Relaxed structures: In2GaAlSb4

In In2GaAlSb4, one Sb atom in 16 (next to 2 Al and 2 In) was replaced by Ge, Sn or Te. All runs used one cell of 32 atoms, in which the atoms and the lattice relaxed.

Ge substituting for Sb (next to 2 Al and 2 In) in In2GaAlSb4 (Pmm2), 1 in 16, relaxed in PBEsol (VASP):
{"group": "Fmm2", "cell": {"a": 17.729, "b": 17.779, "c": 12.662}, "sites": [["Al", "8c", 0, 0.1181, 0.8831], ["Al", "8c", 0, 0.126, 0.3753], ["Ga", "16e", 0.2498, 0.124, 0.3745], ["Ge", "4a", 0, 0, 0.9872], ["In", "8d", 0.1149, 0, 0.1165], ["In", "8d", 0.1263, 0, 0.6267], ["In", "16e", 0.1252, 0.2496, 0.126], ["Sb", "4a", 0, 0, 0.4925], ["Sb", "8b", 0.25, 0.25, 0.4906], ["Sb", "8c", 0, 0.2483, 0.9919], ["Sb", "8d", 0.2478, 0, 0.9929], ["Sb", "16e", 0.1244, 0.1252, 0.7598], ["Sb", "16e", 0.1253, 0.1227, 0.2563]]}

Sn substituting for Sb (next to 2 Al and 2 In) in In2GaAlSb4 (Pmm2), 1 in 16, relaxed in PBEsol (VASP):
{"group": "Fmm2", "cell": {"a": 17.795, "b": 17.87, "c": 12.722}, "sites": [["Al", "8c", 0, 0.1248, 0.3755], ["Al", "8c", 0, 0.1254, 0.8766], ["Ga", "16e", 0.2498, 0.1245, 0.8754], ["In", "8d", 0.1206, 0, 0.1233], ["In", "8d", 0.1256, 0, 0.6268], ["In", "16e", 0.1258, 0.249, 0.125], ["Sb", "4a", 0, 0, 0.4925], ["Sb", "8b", 0.25, 0.25, 0.4904], ["Sb", "8c", 0, 0.2492, 0.4927], ["Sb", "8d", 0.2491, 0, 0.9926], ["Sb", "16e", 0.1256, 0.126, 0.7577], ["Sb", "16e", 0.126, 0.124, 0.2582], ["Sn", "4a", 0, 0, 0.9866]]}

Te substituting for Sb (next to 2 Al and 2 In) in In2GaAlSb4 (Pmm2), 1 in 16, relaxed in PBEsol (VASP):
{"group": "Fmm2", "cell": {"a": 17.923, "b": 17.994, "c": 12.725}, "sites": [["Al", "8d", 0.125, 0, 0.3744], ["Al", "8d", 0.1274, 0, 0.8787], ["Ga", "16e", 0.1258, 0.2499, 0.8755], ["In", "8c", 0, 0.1257, 0.1264], ["In", "8c", 0, 0.1314, 0.6197], ["In", "16e", 0.2494, 0.1254, 0.1255], ["Sb", "4a", 0, 0, 0.2575], ["Sb", "8b", 0.25, 0.25, 0.2582], ["Sb", "8c", 0, 0.2497, 0.2612], ["Sb", "8d", 0.2497, 0, 0.7569], ["Sb", "16e", 0.1242, 0.1259, 0.9919], ["Sb", "16e", 0.1265, 0.1249, 0.4908], ["Te", "4a", 0, 0, 0.7566]]}
